Relaxed structures: SnO2

Films of SnO2 with (001) faces were cut to different thicknesses. Each has the bulk's composition, and bare surfaces. The in-plane lattice was held at the bulk's, and all atoms relaxed.

The (001) surface of SnO2 (I41/amd), 5.2 Å film, relaxed in PBE (VASP):
6
Lattice="4.0561 0 0 0 4.0561 0 0 0 16.5821" pbc="T T F"
O 2.028 0 6.414
Sn 2.028 2.028 6.998
O 0 2.028 7.458
O 2.028 2.028 9.124
Sn 0 2.028 9.584
O 0 0 10.168

The (001) surface of SnO2 (I41/amd), 10.4 Å film, relaxed in PBE (VASP):
12
Lattice="4.0561 0 0 0 4.0561 0 0 0 21.7709" pbc="T T F"
O 2.028 0 6.404
Sn 2.028 2.028 6.992
O 0 2.028 7.453
O 2.028 2.028 9.089
Sn 0 2.028 9.585
O 0 0 10.082
O 0 2.028 11.689
Sn 0 0 12.186
O 2.028 0 12.682
O 0 0 14.318
Sn 2.028 0 14.779
O 2.028 2.028 15.367

The (001) surface of SnO2 (I41/amd), 15.6 Å film, relaxed in PBE (VASP):
18
Lattice="4.0561 0 0 0 4.0561 0 0 0 26.9597" pbc="T T F"
O 2.028 0 6.398
Sn 2.028 2.028 6.989
O 0 2.028 7.449
O 2.028 2.028 9.085
Sn 0 2.028 9.581
O 0 0 10.076
O 0 2.028 11.683
Sn 0 0 12.181
O 2.028 0 12.677
O 0 0 14.283
Sn 2.028 0 14.779
O 2.028 2.028 15.277
O 2.028 0 16.884
Sn 2.028 2.028 17.378
O 0 2.028 17.875
O 2.028 2.028 19.51
Sn 0 2.028 19.971
O 0 0 20.562

The (001) surface of SnO2 (I41/amd), 20.8 Å film, relaxed in PBE (VASP):
24
Lattice="4.0561 0 0 0 4.0561 0 0 0 32.1485" pbc="T T F"
O 2.028 0 6.388
Sn 2.028 2.028 6.983
O 0 2.028 7.444
O 2.028 2.028 9.079
Sn 0 2.028 9.576
O 0 0 10.071
O 0 2.028 11.677
Sn 0 0 12.176
O 2.028 0 12.672
O 0 0 14.278
Sn 2.028 0 14.775
O 2.028 2.028 15.271
O 2.028 0 16.877
Sn 2.028 2.028 17.374
O 0 2.028 17.871
O 2.028 2.028 19.477
Sn 0 2.028 19.973
O 0 0 20.471
O 0 2.028 22.078
Sn 0 0 22.572
O 2.028 0 23.07
O 0 0 24.705
Sn 2.028 0 25.165
O 2.028 2.028 25.76
